Relaxed structures: Zn3In2Te6

In Zn3In2Te6, one In atom in 6 (4-fold site) was replaced by Ge, Cd or Hg. All runs used one cell of 33 atoms, in which the atoms and the lattice relaxed.

Zn3In2Te6 (P3m1), relaxed in rVV10:
{"group": "P3m1", "cell": {"a": 4.404, "c": 21.357}, "sites": [["In", "1a", 0, 0, 0.425], ["In", "1b", "1/3", "2/3", 0.044], ["Te", "1b", "1/3", "2/3", 0.1792], ["Te", "1b", "1/3", "2/3", 0.4991], ["Te", "1b", "1/3", "2/3", 0.8377], ["Te", "1c", "2/3", "1/3", 0.3458], ["Te", "1c", "2/3", "1/3", 0.6661], ["Te", "1c", "2/3", "1/3", 0.9815], ["Zn", "1b", "1/3", "2/3", 0.6273], ["Zn", "1c", "2/3", "1/3", 0.2234], ["Zn", "1c", "2/3", "1/3", 0.7952]]}

Ge substituting for In (4-fold site) in Zn3In2Te6 (P3m1), 1 in 6, spin-polarized, relaxed in rVV10:
{"group": "P31m", "cell": {"a": 7.587, "c": 21.49}, "sites": [["Ge", "1a", 0, 0, 0.9552], ["In", "2b", "1/3", "2/3", 0.9556], ["In", "3c", 0, 0.6665, 0.5753], ["Te", "1a", 0, 0, 0.1629], ["Te", "1a", 0, 0, 0.5008], ["Te", "1a", 0, 0, 0.8178], ["Te", "2b", "1/3", "2/3", 0.1621], ["Te", "2b", "1/3", "2/3", 0.5004], ["Te", "2b", "1/3", "2/3", 0.8207], ["Te", "3c", 0, 0.3293, 0.0181], ["Te", "3c", 0, 0.3341, 0.334], ["Te", "3c", 0, 0.3357, 0.6536], ["Zn", "1a", 0, 0, 0.3737], ["Zn", "2b", "1/3", "2/3", 0.3745], ["Zn", "3c", 0, 0.3314, 0.7758], ["Zn", "3c", 0, 0.3327, 0.2065]]}

Cd substituting for In (4-fold site) in Zn3In2Te6 (P3m1), 1 in 6, spin-polarized, relaxed in rVV10:
{"group": "P31m", "cell": {"a": 7.607, "c": 21.429}, "sites": [["Cd", "1a", 0, 0, 0.0461], ["In", "2b", "1/3", "2/3", 0.0453], ["In", "3c", 0, 0.3332, 0.424], ["Te", "1a", 0, 0, 0.1794], ["Te", "1a", 0, 0, 0.4991], ["Te", "1a", 0, 0, 0.8368], ["Te", "2b", "1/3", "2/3", 0.1805], ["Te", "2b", "1/3", "2/3", 0.4992], ["Te", "2b", "1/3", "2/3", 0.8354], ["Te", "3c", 0, 0.6651, 0.9859], ["Te", "3c", 0, 0.6659, 0.3463], ["Te", "3c", 0, 0.6667, 0.6654], ["Zn", "1a", 0, 0, 0.6255], ["Zn", "2b", "1/3", "2/3", 0.6255], ["Zn", "3c", 0, 0.6678, 0.7936], ["Zn", "3c", 0, 0.6708, 0.223]]}

Hg substituting for In (4-fold site) in Zn3In2Te6 (P3m1), 1 in 6, spin-polarized, relaxed in rVV10:
{"group": "P31m", "cell": {"a": 7.607, "c": 21.422}, "sites": [["Hg", "1a", 0, 0, 0.952], ["In", "2b", "1/3", "2/3", 0.9556], ["In", "3c", 0, 0.6665, 0.5759], ["Te", "1a", 0, 0, 0.1631], ["Te", "1a", 0, 0, 0.5009], ["Te", "1a", 0, 0, 0.8187], ["Te", "2b", "1/3", "2/3", 0.1642], ["Te", "2b", "1/3", "2/3", 0.5007], ["Te", "2b", "1/3", "2/3", 0.8203], ["Te", "3c", 0, 0.3333, 0.3344], ["Te", "3c", 0, 0.3346, 0.6537], ["Te", "3c", 0, 0.3346, 0.0151], ["Zn", "1a", 0, 0, 0.3744], ["Zn", "2b", "1/3", "2/3", 0.3743], ["Zn", "3c", 0, 0.3312, 0.7771], ["Zn", "3c", 0, 0.3321, 0.2063]]}
